Relaxed structures: Cs2SnGeBr3Cl3

Biaxial strain was applied to Cs2SnGeBr3Cl3 in the (001) plane. Positive strain is tensile. Indices refer to the conventional cell of the ordered crystal (Pmmm). On the tetragonal axes of the simpler crystal in which Cl and Br aren't told apart, (001) is of the type {001}. The atoms and the rest of the lattice relaxed, so that the only stress is the imposed one.

Cs2SnGeBr3Cl3 (Pmmm), -3% biaxial strain in the (001) plane, relaxed in PBEsol (GPAW):
{"group": "Pmmm", "cell": {"a": 5.313, "b": 5.465, "c": 10.811}, "sites": [["Br", "1b", 0.5, 0, 0], ["Br", "1d", 0.5, 0, 0.5], ["Br", "1g", 0, 0.5, 0.5], ["Cl", "1e", 0, 0.5, 0], ["Cl", "2t", 0.5, 0.5, 0.2578], ["Cs", "2q", 0, 0, 0.2535], ["Ge", "1h", 0.5, 0.5, 0.5], ["Sn", "1f", 0.5, 0.5, 0]]}

Cs2SnGeBr3Cl3 (Pmmm), -1.5% biaxial strain in the (001) plane, relaxed in PBEsol (GPAW):
{"group": "Pmmm", "cell": {"a": 5.395, "b": 5.549, "c": 10.748}, "sites": [["Br", "1b", 0.5, 0, 0], ["Br", "1d", 0.5, 0, 0.5], ["Br", "1g", 0, 0.5, 0.5], ["Cl", "1e", 0, 0.5, 0], ["Cl", "2t", 0.5, 0.5, 0.258], ["Cs", "2q", 0, 0, 0.2537], ["Ge", "1h", 0.5, 0.5, 0.5], ["Sn", "1f", 0.5, 0.5, 0]]}

Cs2SnGeBr3Cl3 (Pmmm), +1.5% biaxial strain in the (001) plane, relaxed in PBEsol (GPAW):
{"group": "Pmmm", "cell": {"a": 5.56, "b": 5.718, "c": 10.636}, "sites": [["Br", "1b", 0.5, 0, 0], ["Br", "1d", 0.5, 0, 0.5], ["Br", "1g", 0, 0.5, 0.5], ["Cl", "1e", 0, 0.5, 0], ["Cl", "2t", 0.5, 0.5, 0.2583], ["Cs", "2q", 0, 0, 0.2541], ["Ge", "1h", 0.5, 0.5, 0.5], ["Sn", "1f", 0.5, 0.5, 0]]}

Cs2SnGeBr3Cl3 (Pmmm), +3% biaxial strain in the (001) plane, relaxed in PBEsol (GPAW):
{"group": "Pmmm", "cell": {"a": 5.642, "b": 5.803, "c": 10.587}, "sites": [["Br", "1b", 0.5, 0, 0], ["Br", "1d", 0.5, 0, 0.5], ["Br", "1g", 0, 0.5, 0.5], ["Cl", "1e", 0, 0.5, 0], ["Cl", "2t", 0.5, 0.5, 0.2584], ["Cs", "2q", 0, 0, 0.2544], ["Ge", "1h", 0.5, 0.5, 0.5], ["Sn", "1f", 0.5, 0.5, 0]]}

Cs2SnGeBr3Cl3 (Pmmm), +3% biaxial strain in the (001) plane, other dimensions held, relaxed in PBEsol (GPAW):
{"group": "Pmmm", "cell": {"a": 5.642, "b": 5.803, "c": 10.69}, "sites": [["Br", "1b", 0.5, 0, 0], ["Br", "1d", 0.5, 0, 0.5], ["Br", "1g", 0, 0.5, 0.5], ["Cl", "1e", 0, 0.5, 0], ["Cl", "2t", 0.5, 0.5, 0.2586], ["Cs", "2q", 0, 0, 0.2549], ["Ge", "1h", 0.5, 0.5, 0.5], ["Sn", "1f", 0.5, 0.5, 0]]}
